Crystal record: VRuCoIn (P4mm)

VRuCoIn was derived from VRuCoGa (P4mm) by replacing Ga by In.

We optimised the atoms and lattice with plane-wave r2SCAN in our DFT code, keeping the symmetry. For comparison we relaxed it with PBEsol (our DFT code) and the machine-learned potential PET-OMat-S.

Computing times, on virtual CPUs of a shared AMD EPYC server
Method | k-points | One run
r2SCAN (our DFT code) | 13×13×7 | 1.7 min on 1 CPU
PBEsol (our DFT code) | 13×13×7 | 67 s on 1 CPU
r2SCAN+SOC (VASP) | 13×13×7 | not given
mBEEF (VASP) | 13×13×7 | not given
r2SCAN (our DFT code, second run) | 13×13×7 | 60 s on 1 CPU
PET-OMat-S | n/a | under 1 s on 1 CPU
PBEsol+DMFT (w2dynamics) | 20×20×10 | not given
One run is the wall time to compute the 4-atom cell from scratch, at fixed geometry with those k-points, plus any analysis of its bands, orbitals and charges, which differs between methods. DMFT's k-points and times are for primitive cells, which can have fewer atoms, and one run covers its bands and all the iterations of its loop.

r2SCAN tends to overstate a metal's moments. The density of states is a broadened average over interpolated bands, and can be 20% or more from the value at the Fermi level itself. Bulk VRuCoIn was computed with parallel spins. At its relaxed geometry under PBEsol, the lower of two antiparallel starts ends within 15 meV per magnetic atom, so the true order is left open. That test may not hold for r2SCAN, which finds much larger moments.

The crystal is tetragonal (P4mm). Its primitive cell in fractional coordinates:
a, b, c = 3.019, 3.019, 6.295 Å; α, β, γ = 90°, 90°, 90°
V 0 0 0.9948
Co 0.5 0.5 0.2147
In 0 0 0.4798
Ru 0.5 0.5 0.7838

At 0 K, PBEsol finds no imaginary vibration at the zone centre.

Formation energy (eV/atom): r2SCAN gives −0.178, PBEsol gives −0.121, PET-OMat-S gives −0.109
Spin moment per atom (μB): r2SCAN gives 0.30, PBEsol gives 0.24
Volume per atom (Å³): r2SCAN gives 14.34, PBEsol gives 13.97, PET-OMat-S gives 14.54
Bulk modulus (GPa): r2SCAN gives 179, PBEsol gives 193, PET-OMat-S gives 167
Density of states at E_F (states/eV per atom): r2SCAN gives 0.55, PBEsol gives 0.87
Shear modulus (GPa): r2SCAN gives 89, PBEsol gives 76, PET-OMat-S gives 74

It has no band gap in r2SCAN. The hybrid HSE12 in our DFT code has no result, as its electronic state failed the program's own checks. The hybrid HSE06 in our DFT code has no result, as its electronic state failed the program's own checks. Dynamical mean-field theory (PBEsol+DMFT in w2dynamics; U = 7.3 eV and J = 0.88 eV on Co d; U = 4.7 eV and J = 0.62 eV on Ru d; U = 4.9 eV and J = 0.64 eV on V d) describes the paramagnet at 600 K. Such results depend on U and J. The paramagnet is a metal whose quasiparticles are damped, so its mass enhancement is rough. It has a mass enhancement of 1.8 and no large unscreened d moment.